Relaxed structures: Mo4C3Si

In Mo4C3Si, every Mo atom was replaced by Ti or Ta. Each began in the structure of Mo4C3Si, and the atoms and the lattice relaxed within its symmetry.

Mo4C3Si (Pmm2), relaxed in TPSS (VASP):
{"group": "Pmm2", "cell": {"a": 2.971, "b": 5.998, "c": 5.197}, "sites": [["C", "1a", 0, 0, 0.17], ["C", "1b", 0, 0.5, 0.1586], ["C", "1d", 0.5, 0.5, 0.6728], ["Mo", "2g", 0, 0.272, 0.487], ["Mo", "2h", 0.5, 0.2581, 0.014], ["Si", "1c", 0.5, 0, 0.6632]]}

Mo4C3Si (Pmm2), relaxed in MS-PBEl (VASP):
{"group": "Pmm2", "cell": {"a": 2.967, "b": 5.974, "c": 5.196}, "sites": [["C", "1a", 0, 0, 0.1703], ["C", "1b", 0, 0.5, 0.1588], ["C", "1d", 0.5, 0.5, 0.6722], ["Mo", "2g", 0, 0.2722, 0.4867], ["Mo", "2h", 0.5, 0.2583, 0.0143], ["Si", "1c", 0.5, 0, 0.6633]]}

Mo4C3Si (Pmm2), relaxed in HISS+SOC (our DFT code):
{"group": "Pmm2", "cell": {"a": 2.944, "b": 5.892, "c": 5.147}, "sites": [["C", "1a", 0, 0, 0.1712], ["C", "1b", 0, 0.5, 0.1593], ["C", "1d", 0.5, 0.5, 0.6711], ["Mo", "2g", 0, 0.2706, 0.4866], ["Mo", "2h", 0.5, 0.2581, 0.0142], ["Si", "1c", 0.5, 0, 0.6633]]}

Mo4C3Si (Pmm2), relaxed in optB88-vdW (CP2K):
{"group": "Pmm2", "cell": {"a": 2.989, "b": 5.98, "c": 5.231}, "sites": [["C", "1a", 0, 0, 0.1703], ["C", "1b", 0, 0.5, 0.1586], ["C", "1d", 0.5, 0.5, 0.6715], ["Mo", "2g", 0, 0.2713, 0.4862], ["Mo", "2h", 0.5, 0.2583, 0.0148], ["Si", "1c", 0.5, 0, 0.6643]]}

Ti4C3Si (Pmm2), unstable to distortion according to a learned potential, relaxed in PBEsol (our DFT code):
{"group": "Pmm2", "cell": {"a": 2.992, "b": 6.13, "c": 5.267}, "sites": [["C", "1a", 0, 0, 0.1544], ["C", "1b", 0, 0.5, 0.2127], ["C", "1d", 0.5, 0.5, 0.7285], ["Si", "1c", 0.5, 0, 0.3978], ["Ti", "2g", 0, 0.2995, 0.5374], ["Ti", "2h", 0.5, 0.281, 0.0492]]}

Ti4C3Si (Pmm2), unstable to distortion according to a learned potential, relaxed in MS-PBEl (VASP):
{"group": "Pmm2", "cell": {"a": 3.014, "b": 6.196, "c": 5.36}, "sites": [["C", "1a", 0, 0, 0.1454], ["C", "1b", 0, 0.5, 0.2173], ["C", "1d", 0.5, 0.5, 0.7308], ["Si", "1c", 0.5, 0, 0.3894], ["Ti", "2g", 0, 0.299, 0.5401], ["Ti", "2h", 0.5, 0.2833, 0.0518]]}

Ti4C3Si (Pmm2), unstable to distortion according to a learned potential, relaxed in HSE06 (our DFT code):
{"group": "Pmm2", "cell": {"a": 2.998, "b": 6.133, "c": 5.312}, "sites": [["C", "1a", 0, 0, 0.1506], ["C", "1b", 0, 0.5, 0.2153], ["C", "1d", 0.5, 0.5, 0.7298], ["Si", "1c", 0.5, 0, 0.3905], ["Ti", "2g", 0, 0.2993, 0.5378], ["Ti", "2h", 0.5, 0.285, 0.0525]]}

Ti4C3Si (Pmm2), unstable to distortion according to a learned potential, relaxed in HISS+SOC (our DFT code):
{"group": "Pmm2", "cell": {"a": 2.989, "b": 6.104, "c": 5.304}, "sites": [["C", "1a", 0, 0, 0.1516], ["C", "1b", 0, 0.5, 0.2153], ["C", "1d", 0.5, 0.5, 0.7301], ["Si", "1c", 0.5, 0, 0.3877], ["Ti", "2g", 0, 0.2991, 0.5373], ["Ti", "2h", 0.5, 0.2866, 0.0537]]}

Ti4C3Si (Pmm2), unstable to distortion according to a learned potential, relaxed in optB88-vdW (CP2K):
{"group": "Pmm2", "cell": {"a": 3.01, "b": 6.18, "c": 5.342}, "sites": [["C", "1a", 0, 0, 0.1455], ["C", "1b", 0, 0.5, 0.2181], ["C", "1d", 0.5, 0.5, 0.731], ["Si", "1c", 0.5, 0, 0.3907], ["Ti", "2g", 0, 0.3, 0.5412], ["Ti", "2h", 0.5, 0.2831, 0.0494]]}

Ta4C3Si (Pmm2), relaxed in PBEsol (our DFT code):
{"group": "Pmm2", "cell": {"a": 3.018, "b": 6.463, "c": 5.22}, "sites": [["C", "1a", 0, 0, 0.0582], ["C", "1b", 0, 0.5, 0.1849], ["C", "1d", 0.5, 0.5, 0.7076], ["Si", "1c", 0.5, 0, 0.6276], ["Ta", "2g", 0, 0.2959, 0.5183], ["Ta", "2h", 0.5, 0.2593, 0.0259]]}

Ta4C3Si (Pmm2), relaxed in TPSS (VASP):
{"group": "Pmm2", "cell": {"a": 3.041, "b": 6.517, "c": 5.235}, "sites": [["C", "1a", 0, 0, 0.0648], ["C", "1b", 0, 0.5, 0.1839], ["C", "1d", 0.5, 0.5, 0.7068], ["Si", "1c", 0.5, 0, 0.6227], ["Ta", "2g", 0, 0.2956, 0.5186], ["Ta", "2h", 0.5, 0.2589, 0.0256]]}

Ta4C3Si (Pmm2), relaxed in MS-PBEl (VASP):
{"group": "Pmm2", "cell": {"a": 3.027, "b": 6.497, "c": 5.24}, "sites": [["C", "1a", 0, 0, 0.0561], ["C", "1b", 0, 0.5, 0.1864], ["C", "1d", 0.5, 0.5, 0.7097], ["Si", "1c", 0.5, 0, 0.6232], ["Ta", "2g", 0, 0.2968, 0.5198], ["Ta", "2h", 0.5, 0.259, 0.0257]]}

Ta4C3Si (Pmm2), relaxed in HSE06 (our DFT code):
{"group": "Pmm2", "cell": {"a": 3.026, "b": 6.474, "c": 5.249}, "sites": [["C", "1a", 0, 0, 0.0589], ["C", "1b", 0, 0.5, 0.187], ["C", "1d", 0.5, 0.5, 0.7089], ["Si", "1c", 0.5, 0, 0.6227], ["Ta", "2g", 0, 0.2961, 0.5193], ["Ta", "2h", 0.5, 0.26, 0.0253]]}

Ta4C3Si (Pmm2), relaxed in HISS+SOC (our DFT code):
{"group": "Pmm2", "cell": {"a": 3.018, "b": 6.45, "c": 5.231}, "sites": [["C", "1a", 0, 0, 0.0592], ["C", "1b", 0, 0.5, 0.1875], ["C", "1d", 0.5, 0.5, 0.7077], ["Si", "1c", 0.5, 0, 0.6227], ["Ta", "2g", 0, 0.296, 0.5197], ["Ta", "2h", 0.5, 0.2607, 0.025]]}

Ta4C3Si (Pmm2), relaxed in optB88-vdW (CP2K):
{"group": "Pmm2", "cell": {"a": 3.047, "b": 6.495, "c": 5.269}, "sites": [["C", "1a", 0, 0, 0.0624], ["C", "1b", 0, 0.5, 0.1871], ["C", "1d", 0.5, 0.5, 0.708], ["Si", "1c", 0.5, 0, 0.6165], ["Ta", "2g", 0, 0.2966, 0.5196], ["Ta", "2h", 0.5, 0.2577, 0.0267]]}

Ta4C3Si (Pmm2), held on the lattice of Mo4C3Si, relaxed in r2SCAN (our DFT code):
{"group": "Pmm2", "cell": {"a": 2.976, "b": 5.947, "c": 5.213}, "sites": [["C", "1a", 0, 0, 0.1585], ["C", "1b", 0, 0.5, 0.1599], ["C", "1d", 0.5, 0.5, 0.6778], ["Si", "1c", 0.5, 0, 0.6602], ["Ta", "2g", 0, 0.2803, 0.4876], ["Ta", "2h", 0.5, 0.2552, 0.0175]]}

Ta4C3Si (Pmm2), held on the lattice of Mo4C3Si, relaxed in PBEsol (our DFT code):
{"group": "Pmm2", "cell": {"a": 2.951, "b": 5.941, "c": 5.164}, "sites": [["C", "1a", 0, 0, 0.1619], ["C", "1b", 0, 0.5, 0.1582], ["C", "1d", 0.5, 0.5, 0.6793], ["Si", "1c", 0.5, 0, 0.6576], ["Ta", "2g", 0, 0.2811, 0.488], ["Ta", "2h", 0.5, 0.2558, 0.0168]]}

Ta4C3Si (Pmm2), held on the lattice of Mo4C3Si, relaxed in MS-PBEl (VASP):
{"group": "Pmm2", "cell": {"a": 2.967, "b": 5.975, "c": 5.196}, "sites": [["C", "1a", 0, 0, 0.1585], ["C", "1b", 0, 0.5, 0.1594], ["C", "1d", 0.5, 0.5, 0.6808], ["Si", "1c", 0.5, 0, 0.656], ["Ta", "2g", 0, 0.2823, 0.4887], ["Ta", "2h", 0.5, 0.2551, 0.0173]]}

Ta4C3Si (Pmm2), held on the lattice of Mo4C3Si, relaxed in HSE06 (our DFT code):
{"group": "Pmm2", "cell": {"a": 2.955, "b": 5.92, "c": 5.164}, "sites": [["C", "1a", 0, 0, 0.1594], ["C", "1b", 0, 0.5, 0.1591], ["C", "1d", 0.5, 0.5, 0.68], ["Si", "1c", 0.5, 0, 0.6582], ["Ta", "2g", 0, 0.2811, 0.4879], ["Ta", "2h", 0.5, 0.2552, 0.017]]}

Ta4C3Si (Pmm2), held on the lattice of Mo4C3Si, relaxed in HISS+SOC (our DFT code):
{"group": "Pmm2", "cell": {"a": 2.944, "b": 5.892, "c": 5.147}, "sites": [["C", "1a", 0, 0, 0.1591], ["C", "1b", 0, 0.5, 0.1602], ["C", "1d", 0.5, 0.5, 0.6808], ["Si", "1c", 0.5, 0, 0.6574], ["Ta", "2g", 0, 0.2813, 0.4881], ["Ta", "2h", 0.5, 0.2547, 0.0165]]}

Ta4C3Si (Pmm2), held on the lattice of Mo4C3Si, relaxed in optB88-vdW (CP2K):
{"group": "Pmm2", "cell": {"a": 2.989, "b": 5.98, "c": 5.231}, "sites": [["C", "1a", 0, 0, 0.1577], ["C", "1b", 0, 0.5, 0.1601], ["C", "1d", 0.5, 0.5, 0.6777], ["Si", "1c", 0.5, 0, 0.6595], ["Ta", "2g", 0, 0.2809, 0.4879], ["Ta", "2h", 0.5, 0.2557, 0.0179]]}
